Relaxed structures: InBSb2

In InBSb2, every Sb atom was replaced by P, As or Bi. Each began in the structure of InBSb2, and the atoms and the lattice relaxed within its symmetry.

InBBi2 (R3m), unstable to distortion according to a learned potential, relaxed in PBEsol (VASP):
{"group": "R3m", "cell": {"a": 3.618, "c": 27.973}, "sites": [["B", "3a", 0, 0, 0.1206], ["Bi", "3a", 0, 0, 0.0372], ["Bi", "3a", 0, 0, 0.4893], ["In", "3a", 0, 0, 0.6029]]}

InBBi2 (R3m), held on the lattice of InBSb2, relaxed in PBEsol (VASP):
{"group": "R3m", "cell": {"a": 4.08, "c": 21.283}, "sites": [["B", "3a", 0, 0, 0.8742], ["Bi", "3a", 0, 0, 0.5122], ["Bi", "3a", 0, 0, 0.9816], ["In", "3a", 0, 0, 0.3819]]}
